Relaxed structures: W4STe7

In W4STe7, one Te atom in 14 (site 2 of 7) was replaced by Cl, Sb or Bi. All runs used one cell of 24 atoms, in which the atoms and the lattice relaxed.

Cl substituting for Te (site 2 of 7) in W4STe7 (Cm), 1 in 14, relaxed in r2SCAN+rVV10:
24
Lattice="-1.224 3.4606 5.8999 1.2217 3.4594 -5.8996 -14.4508 -1.7257 0.0702" pbc="T T T"
W -2.682 3.462 -4.643
Te -11.974 1.742 -3.518
Te -4.888 3.458 -3.058
S -8.699 1.724 -2.825
Te -1.285 3.466 -2.315
W -3.28 1.735 -1.713
W -3.289 5.187 -1.715
W -10.49 1.796 -1.247
Te -12.384 -0.032 -0.528
Cl -12.131 3.479 -0.416
Te -5.476 1.731 -0.118
Te -5.477 5.192 -0.116
Te -9.018 -0.024 0.157
Te -8.941 3.482 0.228
Te -1.915 1.73 0.627
Te -1.916 5.195 0.623
W -3.901 3.461 1.253
W -11.151 0.062 1.94
W -11.16 3.416 1.92
Te -13.268 1.728 2.316
Te -6.102 3.464 2.845
S -9.814 1.762 3.058
Te -2.514 3.458 3.585
W -11.684 1.656 4.504

Cl substituting for Te (site 2 of 7) in W4STe7 (Cm), 1 in 14, relaxed in rVV10:
24
Lattice="-1.2489 3.5172 5.9983 1.2505 3.517 -5.9978 -14.4844 -1.7624 0.1302" pbc="T T T"
W -2.666 3.514 -4.702
Te -12.056 1.765 -3.572
Te -4.915 3.515 -3.097
S -8.63 1.742 -2.836
Te -1.245 3.521 -2.335
W -3.277 1.762 -1.731
W -3.284 5.27 -1.729
W -10.485 1.871 -1.319
Te -12.404 -0.002 -0.509
Cl -12.2 3.514 -0.347
Te -5.508 1.757 -0.107
Te -5.512 5.276 -0.105
Te -9.03 -0.003 0.179
Te -8.928 3.513 0.298
Te -1.897 1.758 0.652
Te -1.892 5.274 0.65
W -3.915 3.518 1.295
W -11.183 -0.003 2.03
W -11.192 3.515 2.012
Te -13.305 1.746 2.426
Te -6.157 3.518 2.91
S -9.88 1.769 3.162
Te -2.499 3.511 3.664
W -11.735 1.64 4.68

Sb substituting for Te (site 2 of 7) in W4STe7 (Cm), 1 in 14, relaxed in r2SCAN+rVV10:
24
Lattice="-1.2217 3.5002 5.9287 1.2212 3.5 -5.9287 -14.2981 -1.7487 0.0945" pbc="T T T"
W -2.662 3.499 -4.657
Te -11.787 1.744 -3.519
Te -4.848 3.501 -3.048
S -8.567 1.76 -2.862
Te -1.273 3.499 -2.32
W -3.262 1.751 -1.711
W -3.257 5.25 -1.708
W -10.314 1.765 -1.224
Te -12.268 0.001 -0.512
Sb -12.349 3.501 -0.526
Te -5.438 1.75 -0.096
Te -5.439 5.251 -0.097
Te -8.816 0.001 0.206
Te -8.804 3.501 0.206
Te -1.901 1.75 0.641
Te -1.898 5.25 0.643
W -3.884 3.501 1.27
W -10.969 0.002 1.897
W -10.951 3.501 1.882
Te -13.009 1.759 2.41
Te -6.068 3.499 2.881
S -9.788 1.743 3.067
Te -2.495 3.501 3.608
W -11.536 1.738 4.704

Sb substituting for Te (site 2 of 7) in W4STe7 (Cm), 1 in 14, relaxed in rVV10:
24
Lattice="-1.2389 3.5565 6.0232 1.239 3.5569 -6.0234 -14.3791 -1.7781 0.1216" pbc="T T T"
W -2.667 3.555 -4.718
Te -11.872 1.772 -3.56
Te -4.893 3.557 -3.086
S -8.598 1.788 -2.893
Te -1.248 3.555 -2.346
W -3.274 1.778 -1.732
W -3.269 5.334 -1.729
W -10.37 1.797 -1.23
Te -12.353 0.001 -0.502
Sb -12.443 3.558 -0.519
Te -5.484 1.777 -0.088
Te -5.485 5.335 -0.09
Te -8.85 0 0.224
Te -8.833 3.557 0.226
Te -1.89 1.778 0.66
Te -1.886 5.335 0.662
W -3.906 3.558 1.303
W -11.034 0.002 1.95
W -11.015 3.557 1.929
Te -13.112 1.787 2.463
Te -6.131 3.554 2.937
S -9.836 1.771 3.131
Te -2.488 3.557 3.676
W -11.609 1.761 4.792

Bi substituting for Te (site 2 of 7) in W4STe7 (Cm), 1 in 14, relaxed in r2SCAN+rVV10:
24
Lattice="-1.2249 3.5049 5.9398 1.2259 3.505 -5.9397 -14.323 -1.7536 0.0998" pbc="T T T"
W -2.676 3.506 -4.67
Te -11.783 1.746 -3.516
Te -4.859 3.505 -3.054
S -8.558 1.759 -2.859
Te -1.293 3.501 -2.329
W -3.279 1.752 -1.712
W -3.273 5.257 -1.713
W -10.303 1.76 -1.227
Te -12.256 0 -0.499
Bi -12.461 3.505 -0.543
Te -5.457 1.752 -0.098
Te -5.453 5.257 -0.098
Te -8.816 -0.001 0.214
Te -8.821 3.505 0.213
Te -1.917 1.751 0.64
Te -1.92 5.257 0.643
W -3.901 3.503 1.269
W -10.965 0 1.918
W -10.948 3.504 1.909
Te -13.009 1.76 2.424
Te -6.084 3.503 2.885
S -9.784 1.745 3.08
Te -2.519 3.507 3.61
W -11.529 1.744 4.712

Bi substituting for Te (site 2 of 7) in W4STe7 (Cm), 1 in 14, relaxed in rVV10:
24
Lattice="-1.2432 3.5613 6.0354 1.2436 3.5617 -6.0355 -14.4074 -1.7807 0.1275" pbc="T T T"
W -2.678 3.563 -4.736
Te -11.876 1.775 -3.555
Te -4.901 3.562 -3.096
S -8.594 1.788 -2.888
Te -1.267 3.557 -2.359
W -3.288 1.78 -1.735
W -3.282 5.341 -1.736
W -10.365 1.795 -1.233
Te -12.346 0.001 -0.486
Bi -12.568 3.563 -0.533
Te -5.502 1.78 -0.093
Te -5.498 5.342 -0.094
Te -8.857 0.001 0.234
Te -8.858 3.563 0.236
Te -1.902 1.779 0.657
Te -1.907 5.342 0.66
W -3.921 3.559 1.299
W -11.037 0.001 1.977
W -11.02 3.562 1.961
Te -13.12 1.789 2.48
Te -6.143 3.559 2.939
S -9.837 1.775 3.148
Te -2.51 3.564 3.676
W -11.609 1.768 4.802
